Computed properties of Mo3Hg (Pm-3n)

This crystal was modelled from Mo3Zn (Pm-3n) by replacing Zn by Hg.

How was it computed?
r2SCAN: meta-GGA DFT (our DFT code), gave the structure
HSE06: hybrid DFT (our DFT code), relaxed for itself
PBEsol: plane-wave DFT (our DFT code), relaxed for itself
PET-OMat-S: machine-learned potential, relaxed for itself

Computing times, on virtual CPUs of a shared AMD EPYC server
Method | k-points | One run
r2SCAN (our DFT code) | 7×7×7 | 24 s on 1 CPU
r2SCAN (VASP) | 7×7×7 | not given
PBEsol (our DFT code) | 7×7×7 | 11 s on 1 CPU
r2SCAN+rVV10 (VASP) | 7×7×7 | not given
MS-B86bl (VASP) | 7×7×7 | not given
HSE06 (our DFT code) | 6×6×6 | 46 s on 4 CPUs
HISS (our DFT code) | 6×6×6 | 55 s on 4 CPUs
PET-OMat-S | n/a | under 1 s on 1 CPU
PBEsol+DMFT (w2dynamics) | 10×10×10 | not given
One run is the wall time to compute the 8-atom cell from scratch, at fixed geometry with those k-points, plus any analysis of its bands, orbitals and charges, which differs between methods. DMFT's k-points and times are for primitive cells, which can have fewer atoms, and one run covers its bands and all the iterations of its loop.

r2SCAN: This metal's shear constants change too much with the k-mesh or smearing to give. HSE06 tends to make a metal's bands too wide and its moments too large, so a GGA is often nearer to measurement. The density of states is a broadened average over interpolated bands, and can be 20% or more from the value at the Fermi level itself.

Where are the atoms?
The crystal is cubic (Pm-3n). Its primitive cell in POSCAR format:
Mo3Hg
1.0
5.0791 0 0
0 5.0791 0
0 0 5.0791
Hg Mo
2 6
Direct
0 0 0
0.5 0.5 0.5
0.25 0 0.5
0.75 0 0.5
0.5 0.75 0
0.5 0.25 0
0 0.5 0.75
0 0.5 0.25

What does the calculation predict?
Property | r2SCAN | HSE06 | PBEsol | PET-OMat-S
Formation energy (eV/atom) | 0.375 | 0.424 | 0.302 | 0.431
Volume per atom (Å³) | 16.38 | 16.17 | 16.07 | 16.68
Bulk modulus (GPa) | 235 | 245 | 242 | n/a
Density of states at E_F (states/eV per atom) | 0.50 | 0.43 | 0.52 | n/a
Highest phonon at Γ (cm⁻¹) | n/a | n/a | 212 | 196

It has no band gap in r2SCAN, and the states at the Fermi level are mainly Mo d. It has none in HSE06 or HISS either. Dynamical mean-field theory (PBEsol+DMFT in w2dynamics; U = 3.2 eV and J = 0.53 eV on Mo d) describes the paramagnet at 600 K. Such results depend on U and J. The paramagnet is a Fermi liquid. It has a mass enhancement of 1.1 and no large unscreened d moment.

What is known of its stability?
At 0 K, PBEsol finds no imaginary vibration at the zone centre, though PET-OMat-S finds almost no stiffness against one strain. In r2SCAN it is unstable against its elements.